Relaxed structures: W2Mo3S10

Sheets with different numbers of layers were taken from layered W2Mo3S10, stacked as in the bulk. Each sheet stands free in vacuum, and its atoms and in-plane lattice relaxed.

W2Mo3S10 (Cm), relaxed in rVV10:
{"group": "Cm", "cell": {"a": 12.524, "b": 3.218, "c": 14.404, "beta": 106.93}, "sites": [["Mo", "2a", 0.1996, 0, 0.3999], ["Mo", "2a", 0.2995, 0.5, 0.5998], ["Mo", "2a", 0.3994, 0, 0.7995], ["S", "2a", 0.0473, 0.5, 0.3503], ["S", "2a", 0.0854, 0.5, 0.9166], ["S", "2a", 0.1474, 0, 0.5501], ["S", "2a", 0.1858, 0, 0.1168], ["S", "2a", 0.2474, 0.5, 0.75], ["S", "2a", 0.2854, 0.5, 0.3163], ["S", "2a", 0.3476, 0, 0.9506], ["S", "2a", 0.3849, 0, 0.5162], ["S", "2a", 0.4475, 0.5, 0.1508], ["S", "2a", 0.4849, 0.5, 0.7161], ["W", "2a", 0.1, 0.5, 0.2007], ["W", "2a", 0.4998, 0.5, 0.0003]]}

W2Mo3S10 (Cm), relaxed in r2SCAN+rVV10:
{"group": "Cm", "cell": {"a": 12.558, "b": 3.174, "c": 14.254, "beta": 107.44}, "sites": [["Mo", "2a", 0.1996, 0, 0.3999], ["Mo", "2a", 0.2995, 0.5, 0.5998], ["Mo", "2a", 0.3995, 0, 0.7996], ["S", "2a", 0.0492, 0.5, 0.3499], ["S", "2a", 0.0835, 0.5, 0.9169], ["S", "2a", 0.1493, 0, 0.5498], ["S", "2a", 0.1838, 0, 0.1171], ["S", "2a", 0.2494, 0.5, 0.7498], ["S", "2a", 0.2834, 0.5, 0.3165], ["S", "2a", 0.3496, 0, 0.9504], ["S", "2a", 0.383, 0, 0.5164], ["S", "2a", 0.4495, 0.5, 0.1505], ["S", "2a", 0.4831, 0.5, 0.7164], ["W", "2a", 0.1, 0.5, 0.2006], ["W", "2a", 0.4999, 0.5, 0.0004]]}

A sheet of W2Mo3S10 (Cm), 1 layer, relaxed in r2SCAN+D3(BJ):
15
Lattice="13.8244 -0.0006 0 -0.3638 3.1513 0 0 0 16.1617" pbc="T T F"
S 3.642 0.421 6.525
S 9.097 1.05 6.521
S 0.724 1.68 6.523
S 6.188 2.311 6.525
S 11.635 2.94 6.52
Mo 5.461 0.63 8.08
W 10.906 1.259 8.08
Mo 2.553 1.891 8.08
Mo 8.006 2.521 8.08
W 13.456 3.15 8.08
S 3.642 0.421 9.635
S 9.097 1.05 9.639
S 0.724 1.68 9.637
S 6.188 2.311 9.635
S 11.635 2.94 9.64

A sheet of W2Mo3S10 (Cm), 1 layer, relaxed in rVV10:
15
Lattice="14.0034 -0.0006 0 -0.3685 3.1921 0 0 0 16.1617" pbc="T T F"
S 3.69 0.426 6.503
S 9.214 1.064 6.498
S 0.734 1.702 6.5
S 6.268 2.341 6.503
S 11.786 2.978 6.497
Mo 5.532 0.639 8.08
W 11.046 1.275 8.08
Mo 2.586 1.916 8.08
Mo 8.109 2.554 8.08
W 13.631 3.191 8.08
S 3.69 0.426 9.657
S 9.214 1.064 9.662
S 0.734 1.702 9.66
S 6.269 2.341 9.657
S 11.786 2.978 9.663

A sheet of W2Mo3S10 (Cm), 1 layer, relaxed in r2SCAN+rVV10:
15
Lattice="13.8231 -0.0005 0 -0.3638 3.1509 0 0 0 16.1617" pbc="T T F"
S 3.642 0.42 6.524
S 9.097 1.05 6.52
S 0.723 1.68 6.522
S 6.188 2.311 6.524
S 11.634 2.94 6.519
Mo 5.46 0.63 8.08
W 10.905 1.259 8.08
Mo 2.552 1.891 8.08
Mo 8.006 2.521 8.08
W 13.454 3.15 8.08
S 3.642 0.42 9.636
S 9.097 1.05 9.64
S 0.723 1.68 9.638
S 6.188 2.311 9.636
S 11.634 2.94 9.641

A sheet of W2Mo3S10 (Cm), 2 layers, relaxed in r2SCAN+D3(BJ):
30
Lattice="13.8213 -0.0006 0 -0.3637 3.1506 0 0 0 22.3535" pbc="T T F"
S 3.642 0.42 6.529
S 9.094 1.05 6.524
S 0.725 1.68 6.525
S 6.186 2.311 6.529
S 11.633 2.939 6.521
Mo 5.459 0.63 8.085
W 10.903 1.259 8.081
Mo 2.552 1.891 8.084
Mo 8.004 2.52 8.083
W 13.453 3.15 8.081
S 3.641 0.42 9.638
S 9.095 1.05 9.64
S 0.723 1.68 9.637
S 6.187 2.311 9.638
S 11.633 2.939 9.639
S 5.461 0.63 12.713
S 10.906 1.259 12.713
S 2.55 1.891 12.714
S 8.005 2.521 12.712
S 13.453 3.15 12.715
Mo 1.826 0.211 14.268
Mo 7.277 0.84 14.268
W 12.726 1.469 14.271
Mo 4.369 2.101 14.266
W 9.812 2.729 14.271
S 13.819 -0.001 15.827
S 5.46 0.63 15.822
S 10.906 1.259 15.831
S 2.552 1.891 15.822
S 8.003 2.52 15.828

A sheet of W2Mo3S10 (Cm), 2 layers, relaxed in rVV10:
30
Lattice="14.0134 -0.0006 0 -0.3688 3.1944 0 0 0 22.3535" pbc="T T F"
S 3.693 0.426 6.494
S 9.22 1.064 6.488
S 0.735 1.703 6.489
S 6.272 2.343 6.494
S 11.794 2.98 6.485
Mo 5.535 0.639 8.071
W 11.054 1.276 8.068
Mo 2.588 1.917 8.07
Mo 8.115 2.555 8.07
W 13.641 3.193 8.068
S 3.692 0.426 9.648
S 0.734 1.703 9.648
S 6.273 2.343 9.648
S 9.221 1.065 9.65
S 11.795 2.98 9.65
S 5.537 0.639 12.704
S 11.058 1.277 12.703
S 2.586 1.917 12.705
S 8.116 2.556 12.702
S 13.641 3.193 12.705
Mo 1.851 0.214 14.281
Mo 7.378 0.852 14.281
W 12.904 1.49 14.284
Mo 4.43 2.13 14.28
W 9.948 2.767 14.284
S 14.012 -0.001 15.863
S 5.535 0.639 15.857
S 11.057 1.277 15.867
S 2.587 1.917 15.857
S 8.114 2.555 15.864

A sheet of W2Mo3S10 (Cm), 2 layers, relaxed in r2SCAN+rVV10:
30
Lattice="13.8286 -0.0005 0 -0.3639 3.1522 0 0 0 22.3535" pbc="T T F"
S 3.643 0.421 6.507
S 9.099 1.051 6.502
S 0.724 1.681 6.504
S 6.19 2.312 6.507
S 11.639 2.941 6.5
Mo 5.462 0.631 8.063
W 10.909 1.26 8.061
Mo 2.553 1.892 8.062
Mo 8.009 2.522 8.062
W 13.46 3.151 8.061
S 3.642 0.421 9.619
S 9.1 1.051 9.621
S 0.723 1.681 9.619
S 6.19 2.312 9.619
S 11.639 2.941 9.621
S 5.464 0.631 12.733
S 10.912 1.26 12.731
S 2.552 1.892 12.733
S 8.01 2.522 12.731
S 13.46 3.151 12.734
Mo 1.826 0.211 14.29
Mo 7.282 0.841 14.29
W 12.733 1.47 14.291
Mo 4.372 2.102 14.288
W 9.818 2.731 14.291
S 5.463 0.631 15.845
S 2.553 1.892 15.845
S 13.462 3.151 15.848
S 10.912 1.26 15.852
S 8.009 2.522 15.85
